Relaxed structures: AuIn

The outermost plane of In on both faces of a (001) film of AuIn was replaced by Pd, Ag or Sn. The film has 12 atoms in its cell. They relaxed, at the in-plane lattice that an earlier step gave it.

A (001) film of AuIn, about 13 Å thick, relaxed in PBEsol:
12
Lattice="3.6417 0 0 -1.8208 5.3229 0 0 0 23.6868" pbc="T T F"
In 0 3.724 6.466
Au 0 0.909 6.596
In 1.821 1.559 8.648
Au 1.821 4.329 8.669
Au 0 0.941 10.772
In 0 3.741 10.801
In 1.821 1.582 12.885
Au 1.821 4.382 12.915
Au 0 0.994 15.018
In 0 3.764 15.039
Au 1.821 4.414 17.091
In 1.821 1.599 17.221

A (001) film of AuIn, about 13 Å thick, relaxed in r2SCAN:
12
Lattice="3.6417 0 0 -1.8208 5.3229 0 0 0 23.6868" pbc="T T F"
In 0 3.719 6.349
Au 0 0.91 6.515
In 1.821 1.545 8.597
Au 1.821 4.311 8.607
Au 0 0.953 10.755
In 0 3.755 10.778
In 1.821 1.568 12.908
Au 1.821 4.37 12.932
Au 0 1.012 15.08
In 0 3.778 15.09
Au 1.821 4.413 17.171
In 1.821 1.603 17.338

A (001) film of AuIn, about 13 Å thick, with Pd for the outermost In, relaxed in PBEsol:
12
Lattice="3.6417 0 0 -1.8208 5.3229 0 0 0 23.7539" pbc="T T F"
Au 1.821 4.159 6.557
Pd 0 2.51 7.729
In 1.821 0.542 7.839
Au 1.821 3.907 9.312
Au 0 1.318 10.208
In 0 3.943 11.363
In 1.821 1.38 12.39
Au 1.821 4.005 13.546
Au 0 1.416 14.442
In 0 4.781 15.915
Pd 1.821 2.813 16.025
Au 0 1.164 17.197

A (001) film of AuIn, about 13 Å thick, with Pd for the outermost In, relaxed in r2SCAN:
12
Lattice="3.6417 0 0 -1.8208 5.3229 0 0 0 23.7539" pbc="T T F"
Au 1.821 3.832 6.419
In 1.821 0.482 7.227
Pd 0 2.317 7.856
Au 1.821 4.081 9.137
Au 0 1.251 10.389
In 0 3.93 11.199
In 1.821 1.393 12.555
Au 1.821 4.072 13.365
Au 0 1.242 14.617
Pd 1.821 3.006 15.898
In 0 4.841 16.527
Au 0 1.491 17.335

A (001) film of AuIn, about 13 Å thick, with Ag for the outermost In, relaxed in PBEsol:
12
Lattice="3.6417 0 0 -1.8208 5.3229 0 0 0 23.7539" pbc="T T F"
Au 0 0.593 6.673
Ag 0 3.511 6.871
In 1.821 1.519 8.558
Au 1.821 4.245 8.848
Au 0 0.944 10.752
In 0 3.723 10.907
In 1.821 1.6 12.847
Au 1.821 4.379 13.002
Au 0 1.078 14.906
In 0 3.804 15.196
Ag 1.821 1.812 16.883
Au 1.821 4.729 17.081

A (001) film of AuIn, about 13 Å thick, with Ag for the outermost In, relaxed in r2SCAN:
12
Lattice="3.6417 0 0 -1.8208 5.3229 0 0 0 23.7539" pbc="T T F"
Au 0 0.655 6.578
Ag 0 3.584 6.725
In 1.821 1.534 8.505
Au 1.821 4.257 8.786
Au 0 0.967 10.727
In 0 3.744 10.887
In 1.821 1.579 12.867
Au 1.821 4.356 13.027
Au 0 1.066 14.968
In 0 3.789 15.249
Ag 1.821 1.739 17.029
Au 1.821 4.668 17.176

A (001) film of AuIn, about 13 Å thick, with Sn for the outermost In, relaxed in PBEsol:
12
Lattice="3.6417 0 0 -1.8208 5.3229 0 0 0 23.7539" pbc="T T F"
Sn 0 3.834 6.504
Au 0 1.023 6.651
In 1.821 1.56 8.711
Au 1.821 4.336 8.661
Au 0 0.938 10.81
In 0 3.75 10.816
In 1.821 1.572 12.938
Au 1.821 4.385 12.944
In 0 3.763 15.043
Au 0 0.986 15.093
Au 1.821 4.299 17.103
Sn 1.821 1.489 17.25

A (001) film of AuIn, about 13 Å thick, with Sn for the outermost In, relaxed in r2SCAN:
12
Lattice="3.6417 0 0 -1.8208 5.3229 0 0 0 23.7539" pbc="T T F"
Sn 0 3.859 6.371
Au 0 1.059 6.571
Au 1.821 4.325 8.582
In 1.821 1.556 8.658
Au 0 0.953 10.792
In 0 3.768 10.787
In 1.821 1.555 12.967
Au 1.821 4.37 12.962
In 0 3.767 15.096
Au 0 0.998 15.172
Au 1.821 4.264 17.183
Sn 1.821 1.464 17.383
